Crystal record: MoTaAs3 (C2/m)

The starting structure is that of Mo2As3 (C2/m), with half of the Mo replaced by Ta in one ordered arrangement.

How was it computed?
We optimised the atoms and lattice with plane-wave PBE in VASP, keeping the symmetry. For comparison we relaxed it with the machine-learned potential PET-MAD-S 1.6.

Computing times, on virtual CPUs of a shared server
Method | k-points | One run
PBE (VASP) | 9×9×9 | 3.7 min on 6 CPUs
PET-MAD-S 1.6 | n/a | under 1 s on 1 CPU
One run is the wall time to compute the 10-atom cell from scratch, at fixed geometry with those k-points, plus any analysis of its bands, orbitals and charges, which differs between methods.

The density of states is a broadened average over interpolated bands, and can be 20% or more from the value at the Fermi level itself.

Where are the atoms?
Monoclinic, C2/m (No. 12), with a = 13.495 Å, b = 3.340 Å, c = 9.773 Å, β = 123.7°
As 4i (0.1269, 0, 0.052), 4i (0.5897, 0, 0.313), 4i (0.1035, 0, 0.627)
Mo 4i (0.2508, 0, 0.375)
Ta 4i (0.3521, 0, 0.136)

What does the calculation predict?
Property | Method and value
Formation energy (eV/atom) | PBE gives −0.324, PET-MAD-S 1.6 gives −0.398
Volume per atom (Å³) | PBE gives 18.32, PET-MAD-S 1.6 gives 18.50
Bulk modulus (GPa) | PET-MAD-S 1.6 gives 108
Density of states at E_F (states/eV per atom) | PBE gives 0.43

It has no band gap in PBE, and the states at the Fermi level are mainly Mo d, Ta d and As p.

What is known of its stability?
At 0 K, PET-MAD-S 1.6 finds no imaginary vibration in a supercell of 80 atoms.